Ca2Na2SeTeF2 (P4mm)

This crystal was derived from Sr2Ag2SeTeF2 (P4mm) by replacing Sr by Ca, then replacing Ag by Na.

Structure relaxed by r2SCAN in a DFT program. Relaxed separately: the hybrid HSE06, PBEsol and the machine-learned potential SevenNet-0.

Computing times, on virtual CPUs of a shared AMD EPYC server
Method | k-points | One run
r2SCAN | 6×6×3 | 38 s on 1 CPU
PBEsol | 6×6×3 | 29 s on 1 CPU
r2SCAN+rVV10 | 6×6×3 | 21 s on 1 CPU
HSE06 | 4×4×2 | 71 s on 1 CPU
HISS | 4×4×2 | 79 s on 1 CPU
SevenNet-0 | n/a | under 1 s on 1 CPU
One run is the wall time to compute the 8-atom cell from scratch, at fixed geometry with those k-points, plus any analysis of its bands, orbitals and charges, which differs between methods. Semilocal runs correct the energies, forces and stresses of HSE06 and HISS for a coarse k-mesh, and a single run's time leaves them out.

Spin-orbit coupling is left out of the properties listed below, though the crystal holds Te. The HSE06 k-mesh is coarse, which can put its gap about 0.05 eV off.

The crystal is tetragonal (P4mm). Its primitive cell in fractional coordinates:
a, b, c = 4.182, 4.182, 9.579 Å; α, β, γ = 90°, 90°, 90°
F 0.5 0 0.4795
F 0 0.5 0.4795
Se 0.5 0.5 0.2002
Ca 0 0 0.361
Ca 0.5 0.5 0.6024
Na 0.5 0 0.0007
Na 0 0.5 0.0007
Te 0 0 0.7742

Property | Method and value
Band gap (eV) | r2SCAN gives 2.15, HSE06 gives 2.36, PBEsol gives 1.56
Formation energy (eV/atom) | r2SCAN gives −2.429, HSE06 gives −2.310, PBEsol gives −2.180, SevenNet-0 gives −2.179
Volume per atom (Å³) | r2SCAN gives 20.95, HSE06 gives 21.11, PBEsol gives 20.52, SevenNet-0 gives 21.59
Mean static permittivity | r2SCAN gives 15.0, PBEsol gives 15.9
Bulk modulus (GPa) | HSE06 gives 44, PBEsol gives 45, SevenNet-0 gives 42
Harmonic-mean electron mass (m_e) | r2SCAN gives 0.349, HSE06 gives 0.314, PBEsol gives 0.302
Harmonic-mean hole mass (m_e) | r2SCAN gives 0.67, HSE06 gives 0.62
Long-wavelength refractive index | r2SCAN gives 2.06, PBEsol gives 2.19

In r2SCAN the gap is indirect; the valence edge is mainly Te p.

At 0 K, r2SCAN finds no imaginary vibration at the zone centre.